Relaxed structures: Pt3NiGe2Si2

A uniaxial stress strained Pt3NiGe2Si2 along [010]. Positive strain is tensile. Indices refer to the conventional cell of the ordered crystal (Pm). The atoms and the rest of the lattice relaxed, so that the only stress is the imposed one.

Pt3NiGe2Si2 (Pm), +1.2% uniaxial strain along [010], relaxed in PBE (VASP):
{"group": "Pm", "cell": {"a": 5.619, "b": 3.653, "c": 6.012, "beta": 90.18}, "sites": [["Ge", "1a", 0.1918, 0, 0.4219], ["Ge", "1b", 0.3262, 0.5, 0.9007], ["Ni", "1a", 0.5102, 0, 0.6973], ["Pt", "1a", 0.9843, 0, 0.8017], ["Pt", "1b", 0.5102, 0.5, 0.3159], ["Pt", "1b", 0.9946, 0.5, 0.1891], ["Si", "1a", 0.6747, 0, 0.0801], ["Si", "1b", 0.808, 0.5, 0.5932]]}

Pt3NiGe2Si2 (Pm), +2.4% uniaxial strain along [010], relaxed in PBE (VASP):
{"group": "Pm", "cell": {"a": 5.595, "b": 3.696, "c": 5.988, "beta": 90.22}, "sites": [["Ge", "1a", 0.1917, 0, 0.4198], ["Ge", "1b", 0.3265, 0.5, 0.8989], ["Ni", "1a", 0.5093, 0, 0.6979], ["Pt", "1a", 0.9845, 0, 0.8017], ["Pt", "1b", 0.5099, 0.5, 0.3158], ["Pt", "1b", 0.995, 0.5, 0.189], ["Si", "1a", 0.6746, 0, 0.0819], ["Si", "1b", 0.8086, 0.5, 0.5949]]}

Pt3NiGe2Si2 (Pm), +3.6% uniaxial strain along [010], relaxed in PBE (VASP):
{"group": "Pm", "cell": {"a": 5.571, "b": 3.739, "c": 5.965, "beta": 90.26}, "sites": [["Ge", "1a", 0.1915, 0, 0.4176], ["Ge", "1b", 0.3268, 0.5, 0.8971], ["Ni", "1a", 0.5084, 0, 0.6984], ["Pt", "1a", 0.9847, 0, 0.8018], ["Pt", "1b", 0.5096, 0.5, 0.3158], ["Pt", "1b", 0.9953, 0.5, 0.1889], ["Si", "1a", 0.6745, 0, 0.0838], ["Si", "1b", 0.8092, 0.5, 0.5967]]}

Pt3NiGe2Si2 (Pm), +3.6% uniaxial strain along [010], other dimensions held, relaxed in PBE (VASP):
{"group": "Pm", "cell": {"a": 5.642, "b": 3.739, "c": 6.038, "beta": 90.14}, "sites": [["Ge", "1a", 0.1937, 0, 0.4189], ["Ge", "1b", 0.3241, 0.5, 0.8992], ["Ni", "1a", 0.5067, 0, 0.6999], ["Pt", "1a", 0.9812, 0, 0.7999], ["Pt", "1b", 0.5126, 0.5, 0.3146], ["Pt", "1b", 0.9969, 0.5, 0.1897], ["Si", "1a", 0.6769, 0, 0.0831], ["Si", "1b", 0.808, 0.5, 0.5946]]}
